Relaxed structures: Ga2O3

Hydrostatic pressure was applied to Ga2O3. The atoms and the lattice relaxed at each pressure.

Ga2O3 (R-3c), relaxed in PBEsol (VASP):
{"group": "R-3c", "cell": {"a": 5.006, "c": 13.459}, "sites": [["Ga", "12c", 0, 0, 0.1441], ["O", "18e", 0, 0.3028, 0.75]]}

Ga2O3 (R-3c), relaxed in PBE (GPAW):
{"group": "R-3c", "cell": {"a": 5.093, "c": 13.7}, "sites": [["Ga", "12c", 0, 0, 0.1455], ["O", "18e", 0, 0.3011, 0.25]]}

Ga2O3 (R-3c), at 3 GPa, relaxed in PBEsol (VASP):
{"group": "R-3c", "cell": {"a": 4.986, "c": 13.384}, "sites": [["Ga", "12c", 0, 0, 0.144], ["O", "18e", 0, 0.3028, 0.25]]}

Ga2O3 (R-3c), at 3 GPa, relaxed in PBE (GPAW):
{"group": "R-3c", "cell": {"a": 5.073, "c": 13.624}, "sites": [["Ga", "12c", 0, 0, 0.1453], ["O", "18e", 0, 0.3011, 0.25]]}

Ga2O3 (R-3c), at 6 GPa, relaxed in PBEsol (VASP):
{"group": "R-3c", "cell": {"a": 4.968, "c": 13.313}, "sites": [["Ga", "12c", 0, 0, 0.1439], ["O", "18e", 0, 0.3028, 0.25]]}

Ga2O3 (R-3c), at 6 GPa, relaxed in PBE (GPAW):
{"group": "R-3c", "cell": {"a": 5.055, "c": 13.552}, "sites": [["Ga", "12c", 0, 0, 0.1452], ["O", "18e", 0, 0.3011, 0.75]]}

Ga2O3 (R-3c), at 12 GPa, relaxed in PBEsol (VASP):
{"group": "R-3c", "cell": {"a": 4.935, "c": 13.181}, "sites": [["Ga", "12c", 0, 0, 0.1437], ["O", "18e", 0, 0.3027, 0.75]]}

Ga2O3 (R-3c), at 12 GPa, relaxed in PBE (GPAW):
{"group": "R-3c", "cell": {"a": 5.022, "c": 13.418}, "sites": [["Ga", "12c", 0, 0, 0.145], ["O", "18e", 0, 0.301, 0.25]]}
